Relaxed structures: Sc2InAlO6

In Sc2InAlO6, every In atom was replaced by Ga, Y or La. Each began in the structure of Sc2InAlO6, and the atoms and the lattice relaxed within its symmetry.

Sc2YAlO6 (R3), relaxed in PBE (VASP):
{"group": "R3", "cell": {"a": 5.342, "c": 14.285}, "sites": [["Al", "3a", 0, 0, 0.6523], ["O", "9b", 0.0008, 0.3576, 0.9205], ["O", "9b", 0.064, 0.6873, 0.4121], ["Sc", "3a", 0, 0, 0.3522], ["Sc", "3a", 0, 0, 0.8613], ["Y", "3a", 0, 0, 0.1363]]}

Sc2YAlO6 (R3), held on the lattice of Sc2InAlO6, relaxed in PBE (VASP):
{"group": "R3", "cell": {"a": 5.286, "c": 14.162}, "sites": [["Al", "3a", 0, 0, 0.3478], ["O", "9b", 0.0001, 0.3581, 0.0796], ["O", "9b", 0.0218, 0.7317, 0.2543], ["Sc", "3a", 0, 0, 0.1384], ["Sc", "3a", 0, 0, 0.648], ["Y", "3a", 0, 0, 0.8641]]}
